Relaxed structures: ZrIrAs

One point defect at a time was put into ZrIrAs: As vacancy (next to 6 Ir and 3 Zr); As vacancy (next to 3 Ir and 6 Zr); As-on-Ir antisite. The perfect cell has 27 atoms. Its lattice was held, and the atoms relaxed.

ZrIrAs (P31m), relaxed in r2SCAN (our DFT code):
{"group": "P31m", "cell": {"a": 6.604, "c": 3.982}, "sites": [["As", "1a", 0, 0, 0.0007], ["As", "2b", "1/3", "2/3", 0.4995], ["Ir", "3c", 0, 0.2553, 0.5006], ["Zr", "3c", 0, 0.5881, 0.9995]]}

ZrIrAs (P31m), relaxed in PBEsol (VASP):
{"group": "P31m", "cell": {"a": 6.568, "c": 3.96}, "sites": [["As", "1a", 0, 0, 0.9994], ["As", "2b", "1/3", "2/3", 0.5005], ["Ir", "3c", 0, 0.747, 0.4995], ["Zr", "3c", 0, 0.4127, 0.0004]]}

ZrIrAs (P31m), relaxed in PBEsol+SOC (our DFT code):
{"group": "P31m", "cell": {"a": 6.551, "c": 3.969}, "sites": [["As", "1a", 0, 0, 0.9997], ["As", "2b", "1/3", "2/3", 0.5001], ["Ir", "3c", 0, 0.7476, 0.4999], ["Zr", "3c", 0, 0.4129, 0.0001]]}

A neutral As vacancy (next to 6 Ir and 3 Zr) in ZrIrAs (P31m), 27-atom cell, relaxed in r2SCAN (our DFT code):
{"group": "R3m", "cell": {"a": 11.439, "c": 11.947}, "sites": [["As", "3a", 0, 0, 0.3432], ["As", "3a", 0, 0, 0.6507], ["As", "18c", 0.0067, 0.3343, 0.8346], ["Ir", "9b", 0.1567, 0.0784, 0.83], ["Ir", "9b", 0.1599, 0.0799, 0.1707], ["Ir", "9b", 0.1902, 0.0951, 0.4948], ["Zr", "9b", 0.0536, 0.5268, 0.327], ["Zr", "9b", 0.054, 0.527, 0.0085], ["Zr", "9b", 0.1053, 0.5526, 0.6684]]}

A neutral As vacancy (next to 6 Ir and 3 Zr) in ZrIrAs (P31m), 27-atom cell, relaxed in PBEsol (VASP):
{"group": "R3m", "cell": {"a": 11.376, "c": 11.88}, "sites": [["As", "3a", 0, 0, 0.3424], ["As", "3a", 0, 0, 0.6519], ["As", "18c", 0.006, 0.3338, 0.8344], ["Ir", "9b", 0.1569, 0.0784, 0.8304], ["Ir", "9b", 0.1602, 0.0801, 0.1715], ["Ir", "9b", 0.1864, 0.0932, 0.4949], ["Zr", "9b", 0.0535, 0.5268, 0.3278], ["Zr", "9b", 0.0537, 0.5268, 0.0071], ["Zr", "9b", 0.1033, 0.5517, 0.6682]]}

A neutral As vacancy (next to 6 Ir and 3 Zr) in ZrIrAs (P31m), 27-atom cell, relaxed in PBEsol+SOC (our DFT code):
{"group": "R3m", "cell": {"a": 11.347, "c": 11.908}, "sites": [["As", "3a", 0, 0, 0.342], ["As", "3a", 0, 0, 0.6524], ["As", "18c", 0.0057, 0.3339, 0.8344], ["Ir", "9b", 0.1571, 0.0786, 0.8303], ["Ir", "9b", 0.1604, 0.0802, 0.1714], ["Ir", "9b", 0.1853, 0.0926, 0.4953], ["Zr", "9b", 0.0532, 0.5266, 0.3282], ["Zr", "9b", 0.0539, 0.527, 0.0068], ["Zr", "9b", 0.1021, 0.551, 0.6679]]}

A neutral As vacancy (next to 3 Ir and 6 Zr) in ZrIrAs (P31m), 27-atom cell, relaxed in r2SCAN (our DFT code):
{"group": "R3", "cell": {"a": 11.439, "c": 11.947}, "sites": [["As", "3a", 0, 0, 0.4941], ["As", "3a", 0, 0, 0.8393], ["As", "9b", 0.0007, 0.6648, 0.9998], ["As", "9b", 0.0048, 0.3353, 0.4997], ["Ir", "9b", 0.1635, 0.7499, 0.8332], ["Ir", "9b", 0.1678, 0.75, 0.1666], ["Ir", "9b", 0.1707, 0.7499, 0.4995], ["Zr", "9b", 0.0499, 0.186, 0.3181], ["Zr", "9b", 0.0549, 0.1845, 0.0174], ["Zr", "9b", 0.057, 0.193, 0.6657]]}

A neutral As vacancy (next to 3 Ir and 6 Zr) in ZrIrAs (P31m), 27-atom cell, relaxed in PBEsol (VASP):
{"group": "R3", "cell": {"a": 11.376, "c": 11.88}, "sites": [["As", "3a", 0, 0, 0.4941], ["As", "3a", 0, 0, 0.8396], ["As", "9b", 0.0009, 0.6653, 0.9996], ["As", "9b", 0.0049, 0.3351, 0.4999], ["Ir", "9b", 0.164, 0.75, 0.8329], ["Ir", "9b", 0.167, 0.7497, 0.1664], ["Ir", "9b", 0.1692, 0.7494, 0.4996], ["Zr", "9b", 0.0502, 0.1869, 0.3189], ["Zr", "9b", 0.0542, 0.1854, 0.0168], ["Zr", "9b", 0.0567, 0.1932, 0.6659]]}

A neutral As vacancy (next to 3 Ir and 6 Zr) in ZrIrAs (P31m), 27-atom cell, relaxed in PBEsol+SOC (our DFT code):
{"group": "R3", "cell": {"a": 11.347, "c": 11.908}, "sites": [["As", "3a", 0, 0, 0.4941], ["As", "3a", 0, 0, 0.8394], ["As", "9b", 0.0004, 0.6648, 0.9996], ["As", "9b", 0.0046, 0.3351, 0.4999], ["Ir", "9b", 0.1634, 0.7499, 0.833], ["Ir", "9b", 0.1667, 0.7496, 0.1662], ["Ir", "9b", 0.1689, 0.7497, 0.4999], ["Zr", "9b", 0.0503, 0.1871, 0.3192], ["Zr", "9b", 0.0545, 0.1858, 0.0162], ["Zr", "9b", 0.0563, 0.1931, 0.6659]]}

A neutral As-on-Ir antisite in ZrIrAs (P31m), 27-atom cell, relaxed in r2SCAN (our DFT code):
27
Lattice="-6.6042 0 -3.9823 3.3021 5.7194 -3.9823 3.3021 -5.7194 -3.9823" pbc="T T T"
As 0.26 0 -11.678
Zr 2.775 0 -8.081
Zr -1.402 -2.369 -8.009
As 0.056 0 -7.98
Zr -1.402 2.369 -8.009
Ir -1.621 0 -6.154
Ir 4.967 0 -6.127
As 3.284 -1.917 -6.049
As -3.365 -1.757 -5.981
Ir 0.85 -1.628 -6.006
Ir 0.85 1.628 -6.006
As -3.365 1.757 -5.981
As 3.284 1.917 -6.049
As -0.23 -3.751 -5.921
As -0.23 3.751 -5.921
Ir -2.638 -4.046 -5.832
Ir -2.638 4.046 -5.832
As 0.29 0 -4.186
Zr 2.836 0 -4.107
Zr 1.934 -3.364 -3.98
Zr 1.934 3.364 -3.98
Zr -1.37 -2.126 -3.95
Zr -1.37 2.126 -3.95
Zr -3.79 0 -3.816
Ir 0.785 -1.429 -1.91
As -1.472 0 -1.931
Ir 0.785 1.429 -1.91

A neutral As-on-Ir antisite in ZrIrAs (P31m), 27-atom cell, relaxed in PBEsol (VASP):
27
Lattice="-6.5682 0 -3.9602 3.2841 5.6882 -3.9602 3.2841 -5.6882 -3.9602" pbc="T T T"
As 0.227 0 -11.658
Zr 2.756 0 -8.065
Zr -1.399 -2.335 -7.976
As 0.019 0 -7.983
Zr -1.399 2.335 -7.976
Ir 4.937 0 -6.067
As 3.266 -1.892 -6.014
Ir 0.834 -1.471 -5.99
Ir -1.626 0 -6.049
Ir 0.834 1.471 -5.99
As 3.266 1.892 -6.014
As -0.164 -3.675 -5.902
As -3.345 -1.767 -5.927
As -3.345 1.767 -5.927
As -0.164 3.675 -5.902
Ir -2.567 -4.047 -5.846
Ir -2.567 4.047 -5.846
As 0.258 0 -4.064
Zr 1.922 -3.322 -3.956
Zr 2.824 0 -4.046
Zr 1.922 3.322 -3.956
Zr -1.373 -2.154 -3.911
Zr -1.373 2.154 -3.911
Zr -3.768 0 -3.78
Ir 0.775 -1.411 -1.919
As -1.529 0 -1.91
Ir 0.775 1.411 -1.919

A neutral As-on-Ir antisite in ZrIrAs (P31m), 27-atom cell, relaxed in PBEsol+SOC (our DFT code):
27
Lattice="-6.551 0 -3.9694 3.2755 5.6733 -3.9694 3.2755 -5.6733 -3.9694" pbc="T T T"
As 0.222 0 -11.686
Zr 2.748 0 -8.093
Zr -1.397 -2.326 -7.997
As 0.02 0 -8.019
Zr -1.397 2.326 -7.997
Ir -1.616 0 -6.07
Ir 4.92 0 -6.082
As 3.256 -1.886 -6.03
Ir 0.826 -1.435 -6.002
Ir 0.826 1.435 -6.002
As 3.256 1.886 -6.03
Ir -2.548 -4.037 -5.866
As -0.151 -3.651 -5.916
As -3.336 -1.762 -5.938
As -3.336 1.762 -5.938
As -0.151 3.651 -5.916
Ir -2.548 4.037 -5.866
As 0.253 0 -4.052
Zr 2.816 0 -4.051
Zr 1.918 -3.309 -3.967
Zr 1.918 3.309 -3.967
Zr -1.374 -2.151 -3.918
Zr -1.374 2.151 -3.918
Zr -3.758 0 -3.781
Ir 0.771 -1.405 -1.922
As -1.535 0 -1.908
Ir 0.771 1.405 -1.922
